Relaxed structures: In

In pure In, every In atom was replaced by Al, Cu, Ga or Sn. Each began in the structure of In, and the atoms and the lattice relaxed within its symmetry.

In (I4/mmm), relaxed in PBEsol (GPAW) (doubtful: the cell's symmetry or starting geometry may have kept it from a lower structure):
{"group": "I4/mmm", "cell": {"a": 3.338, "c": 4.534}, "sites": [["In", "2a", 0, 0, 0]]}

Ga (I4/mmm), unstable to distortion according to a learned potential, relaxed in PBE (VASP):
{"group": "I4/mmm", "cell": {"a": 3.004, "c": 4.185}, "sites": [["Ga", "2a", 0, 0, 0]]}

Sn (I4/mmm), relaxed in r2SCAN (VASP):
{"group": "I4/mmm", "cell": {"a": 3.609, "c": 4.134}, "sites": [["Sn", "2a", 0, 0, 0]]}
